Computed properties of Zr2MoCN2 (P-6m2)

This crystal was derived from W2MoCN2 (P-6m2; itself made from WN by substitution) by replacing W by Zr.

Structure relaxed by PBEsol in a DFT program. Relaxed separately: the machine-learned potential MACE-MPA-0.

Computing times, on virtual CPUs of a shared Intel Xeon (Granite Rapids) server
Method | k-points | One run
PBEsol | 16×16×5 | 47 s on 1 CPU
r2SCAN | 16×16×5 | 47 s on 1 CPU
MACE-MPA-0 | n/a | under 1 s on 1 CPU
One run is the wall time to compute the 6-atom cell from scratch, at fixed geometry with those k-points, plus any analysis of its bands, orbitals and charges, which differs between methods.

The formation energy's elemental references include diamond-cubic C. The plasma energy is the unscreened one, from the bands' slopes on the Fermi surface, which was sampled on a fine grid of its own, and not on the k-mesh. It is not the plasmon's energy, which is shifted by transitions between bands. Among metals that have been measured, Drude fits to optical data mostly come within 10% of such values for simple and noble metals. They are up to about 40% lower for transition metals and their compounds, and lower still for strongly correlated ones. The mean over directions is a root mean square, and can be far from the value in any one direction: here the values in the basal plane and along c differ by a factor of up to 2.8. The resistivity is only the part that phonons cause in a perfect, ordered crystal, by the Boltzmann equation with harmonic phonons and no thermal expansion. In tests, half of 39 compounds measured 1.2 to 2 times PBEsol's, in part from their defects. A third measured more, carbides often several times as much, and a few somewhat less. The mean over directions is the inverse of the mean conductivity, and is near a polycrystal's value.

The crystal is hexagonal, P-6m2 (No. 187), with a = 3.021 Å, c = 8.753 Å. Its sites are C 1e (2/3, 1/3, 0); N 2i (2/3, 1/3, 0.354); Mo 1b (0, 0, 1/2); Zr 2g (0, 0, 0.166).

Formation energy (eV/atom): PBEsol gives −0.750, MACE-MPA-0 gives −0.614
Volume per atom (Å³): PBEsol gives 11.53, MACE-MPA-0 gives 11.95
Resistivity from phonons at 300 K (mean over directions), in μΩ cm: PBEsol gives 53.0
Drude plasma energy (mean over directions), in eV: PBEsol gives 3.38

It has no band gap in PBEsol, and the states at the Fermi level are mainly Zr d. r2SCAN in a DFT program disagrees on the resistivity from phonons at 300 K (mean over directions), giving 82.0 μΩ cm.

At 0 K, PBEsol finds no imaginary vibration in a supercell of 108 atoms.